Relaxed structures: PtNi4

One point defect at a time was put into PtNi4: Ni vacancy; Pt vacancy; H interstitial. The perfect cell has 30 atoms. Its lattice was held, and the atoms relaxed.

A neutral Ni vacancy in PtNi4 (I4/m), 30-atom cell, spin-polarized, relaxed in r2SCAN:
29
Lattice="-2.8384 2.8384 -5.4016 2.8384 -2.8384 -5.4016 -5.6769 -5.6769 0" pbc="T T T"
Ni -5.127 -3.943 -9.011
Pt -2.846 -2.872 -9.038
Ni -0.541 -1.734 -9.01
Pt -5.675 -5.672 -7.2
Ni -3.386 -4.565 -7.217
Ni -6.776 -3.365 -7.188
Ni -1.114 -3.395 -7.203
Ni -4.581 -2.29 -7.204
Ni 1.106 -2.298 -7.2
Ni -2.296 -1.114 -7.219
Ni -3.93 -6.227 -5.402
Ni -1.725 -5.13 -5.402
Ni 0.561 -3.954 -5.402
Ni -5.142 -3.913 -5.402
Pt -8.476 -2.815 -5.402
Pt -2.861 -2.831 -5.402
Ni -0.55 -1.74 -5.402
Ni -3.955 -0.552 -5.402
Ni -1.729 0.56 -5.402
Pt -5.675 -5.672 -3.603
Ni -3.386 -4.565 -3.586
Ni -6.776 -3.365 -3.615
Ni -1.114 -3.395 -3.6
Ni -4.581 -2.29 -3.599
Ni 1.106 -2.298 -3.603
Ni -2.296 -1.114 -3.585
Ni -5.127 -3.943 -1.792
Pt -2.846 -2.872 -1.765
Ni -0.541 -1.734 -1.794

A neutral Ni vacancy in PtNi4 (I4/m), 30-atom cell, spin-polarized, relaxed in PBEsol:
29
Lattice="-2.8241 2.8241 -5.3636 2.8241 -2.8241 -5.3636 -5.6483 -5.6483 0" pbc="T T T"
Pt -2.832 -2.86 -8.98
Ni -5.099 -3.92 -8.945
Ni -0.544 -1.722 -8.946
Pt -5.648 -5.642 -7.152
Ni -3.374 -4.538 -7.163
Ni -1.109 -3.382 -7.154
Ni -2.281 -1.114 -7.166
Ni -6.745 -3.35 -7.139
Ni -4.552 -2.28 -7.15
Ni 1.105 -2.278 -7.147
Ni -3.919 -6.195 -5.364
Ni -1.719 -5.104 -5.364
Ni -5.118 -3.896 -5.364
Ni 0.561 -3.935 -5.364
Pt -8.426 -2.796 -5.364
Pt -2.837 -2.822 -5.364
Ni -0.55 -1.726 -5.364
Ni -3.935 -0.561 -5.364
Ni -1.723 0.555 -5.364
Pt -5.648 -5.642 -3.575
Ni -3.374 -4.538 -3.564
Ni -1.109 -3.382 -3.573
Ni -6.745 -3.35 -3.589
Ni -4.552 -2.28 -3.577
Ni 1.105 -2.278 -3.58
Ni -2.281 -1.114 -3.562
Ni -5.099 -3.92 -1.782
Ni -0.544 -1.722 -1.781
Pt -2.832 -2.86 -1.748

A neutral Pt vacancy in PtNi4 (I4/m), 30-atom cell, spin-polarized, relaxed in r2SCAN:
{"group": "C2/m", "cell": {"a": 8.028, "b": 10.803, "c": 8.028, "beta": 90.0}, "sites": [["Ni", "4i", 0.0997, 0, 0.2913], ["Ni", "4i", 0.1093, 0.5, 0.8009], ["Ni", "4i", 0.1992, 0, 0.611], ["Ni", "4i", 0.2076, 0.5, 0.0992], ["Ni", "8j", 0.1006, 0.1626, 0.8048], ["Ni", "8j", 0.1054, 0.3336, 0.2977], ["Ni", "8j", 0.1969, 0.163, 0.1017], ["Ni", "8j", 0.2017, 0.3331, 0.6047], ["Pt", "2d", 0, 0.5, 0.5], ["Pt", "4g", 0, 0.331, 0], ["Pt", "4h", 0, 0.1659, 0.5]]}

A neutral Pt vacancy in PtNi4 (I4/m), 30-atom cell, spin-polarized, relaxed in PBEsol:
{"group": "C2/m", "cell": {"a": 7.988, "b": 10.727, "c": 7.988, "beta": 90.0}, "sites": [["Ni", "4i", 0.0997, 0, 0.2899], ["Ni", "4i", 0.1063, 0.5, 0.8009], ["Ni", "4i", 0.2003, 0, 0.6066], ["Ni", "4i", 0.2075, 0.5, 0.1002], ["Ni", "8j", 0.1009, 0.1627, 0.8046], ["Ni", "8j", 0.1053, 0.3331, 0.2978], ["Ni", "8j", 0.197, 0.1634, 0.1007], ["Ni", "8j", 0.2012, 0.3333, 0.6057], ["Pt", "2d", 0, 0.5, 0.5], ["Pt", "4g", 0, 0.3321, 0], ["Pt", "4h", 0, 0.1656, 0.5]]}

A neutral H interstitial in PtNi4 (I4/m), 30-atom cell, spin-polarized, relaxed in r2SCAN:
31
Lattice="-2.8384 2.8384 -5.4016 2.8384 -2.8384 -5.4016 -5.6769 -5.6769 0" pbc="T T T"
Ni -5.194 -3.919 -8.999
Pt -2.9 -2.819 -9.001
Ni -0.61 -1.722 -8.999
Ni -3.442 -4.544 -7.202
Ni -6.841 -3.367 -7.223
Ni -1.169 -3.364 -7.205
Ni -4.62 -2.266 -7.207
Ni 1.042 -2.282 -7.211
Ni -2.353 -1.089 -7.205
Pt -0.054 0.008 -7.211
Ni -4.005 -6.196 -5.402
Ni -1.792 -5.108 -5.402
Ni -5.142 -3.948 -5.402
Ni 0.473 -3.929 -5.402
H -6.73 -3.394 -5.402
Pt -2.885 -2.813 -5.402
Pt 2.73 -2.808 -5.402
Ni -6.277 -1.683 -5.402
Ni -0.6 -1.714 -5.402
Ni -4.005 -0.526 -5.402
Ni -1.799 0.533 -5.402
Ni -3.442 -4.544 -3.601
Ni -6.841 -3.367 -3.58
Ni -1.169 -3.364 -3.598
Ni -4.62 -2.266 -3.596
Ni 1.042 -2.282 -3.592
Ni -2.353 -1.089 -3.598
Pt -0.054 0.008 -3.592
Ni -5.194 -3.919 -1.805
Pt -2.9 -2.819 -1.802
Ni -0.61 -1.722 -1.804

A neutral H interstitial in PtNi4 (I4/m), 30-atom cell, spin-polarized, relaxed in PBEsol:
31
Lattice="-2.8241 2.8241 -5.3636 2.8241 -2.8241 -5.3636 -5.6483 -5.6483 0" pbc="T T T"
Ni -5.166 -3.901 -8.934
Pt -2.887 -2.804 -8.938
Ni -0.614 -1.71 -8.938
Ni -3.427 -4.521 -7.154
Ni -6.807 -3.353 -7.17
Ni -1.164 -3.351 -7.154
Ni 1.037 -2.265 -7.162
Ni -4.592 -2.249 -7.155
Ni -2.335 -1.085 -7.153
Pt -0.054 0.008 -7.162
Ni -3.989 -6.17 -5.364
Ni -1.785 -5.08 -5.364
Ni -5.107 -3.93 -5.364
Ni 0.472 -3.914 -5.364
H -6.697 -3.387 -5.364
Pt -2.871 -2.796 -5.364
Pt 2.718 -2.794 -5.364
Ni -6.25 -1.674 -5.364
Ni -0.596 -1.702 -5.364
Ni -3.99 -0.527 -5.364
Ni -1.787 0.537 -5.364
Ni -3.427 -4.521 -3.573
Ni -6.807 -3.353 -3.557
Ni -1.164 -3.351 -3.574
Ni 1.037 -2.265 -3.566
Ni -4.592 -2.249 -3.572
Ni -2.335 -1.085 -3.574
Pt -0.054 0.008 -3.565
Ni -5.166 -3.901 -1.793
Pt -2.887 -2.804 -1.79
Ni -0.614 -1.71 -1.789
